Relaxed structures: W5Mo2

Films of W5Mo2 with (100) faces were cut to different thicknesses. Each has the bulk's composition, and bare surfaces. The in-plane lattice was held at the bulk's, and all atoms relaxed.

The (100) surface of W5Mo2 (Fmmm), 4.8 Å film, relaxed in PBE:
21
Lattice="4.4908 0 0 -2.2454 15.7437 0 0 0 16.1768" pbc="T T F"
W 2.245 0 6.523
W 0 1.942 6.529
W 2.245 13.801 6.529
W 2.245 4.703 6.735
Mo 0 6.325 6.744
Mo 2.245 9.419 6.744
W 0 11.041 6.735
W 0 0 8.088
W 2.245 2.142 8.088
W 0 4.124 8.088
Mo 2.245 6.869 8.088
Mo 0 8.874 8.088
W 2.245 11.62 8.088
W 0 13.602 8.088
W 2.245 4.703 9.442
Mo 0 6.325 9.432
Mo 2.245 9.419 9.432
W 0 11.041 9.442
W 0 1.942 9.648
W 2.245 13.801 9.648
W 2.245 0 9.654

The (100) surface of W5Mo2 (Fmmm), 6.4 Å film, relaxed in PBE:
28
Lattice="4.4908 0 0 -2.2454 15.7437 0 0 0 17.7652" pbc="T T F"
W 2.245 0 6.627
W 0 2.524 6.6
W 2.245 4.24 6.596
W 0 11.504 6.596
W 2.245 13.219 6.6
Mo 0 6.694 6.684
Mo 2.245 9.05 6.684
W 0 0 7.967
Mo 2.245 6.801 7.989
Mo 0 8.942 7.989
W 2.245 2.179 8.07
W 0 4.552 8.083
W 2.245 11.191 8.083
W 0 13.564 8.07
W 0 2.179 9.695
W 2.245 4.552 9.682
W 0 11.191 9.682
W 2.245 13.564 9.695
W 2.245 0 9.798
Mo 0 6.801 9.776
Mo 2.245 8.942 9.776
W 0 0 11.138
Mo 2.245 6.694 11.082
Mo 0 9.05 11.082
W 2.245 2.524 11.165
W 0 4.24 11.169
W 2.245 11.504 11.169
W 0 13.219 11.165

The (100) surface of W5Mo2 (Fmmm), 7.9 Å film, relaxed in PBE:
35
Lattice="4.4908 0 0 -2.2454 15.7437 0 0 0 19.3536" pbc="T T F"
W 2.245 0 6.623
W 0 2.105 6.622
W 2.245 4.769 6.628
Mo 0 6.475 6.596
Mo 2.245 9.268 6.596
W 0 10.975 6.628
W 2.245 13.638 6.622
W 2.245 2.26 8.038
W 0 13.484 8.038
W 0 0 8.094
W 0 4.455 8.084
Mo 2.245 6.783 8.092
Mo 0 8.961 8.092
W 2.245 11.288 8.084
W 2.245 0 9.677
W 0 2.232 9.677
W 2.245 4.51 9.677
Mo 0 6.721 9.677
Mo 2.245 9.023 9.677
W 0 11.234 9.677
W 2.245 13.512 9.677
W 0 0 11.259
W 2.245 2.26 11.315
W 0 4.455 11.27
Mo 2.245 6.783 11.261
Mo 0 8.961 11.261
W 2.245 11.288 11.27
W 0 13.484 11.315
W 2.245 0 12.731
W 0 2.105 12.732
W 2.245 4.769 12.726
W 0 10.975 12.726
W 2.245 13.638 12.732
Mo 0 6.475 12.758
Mo 2.245 9.268 12.758
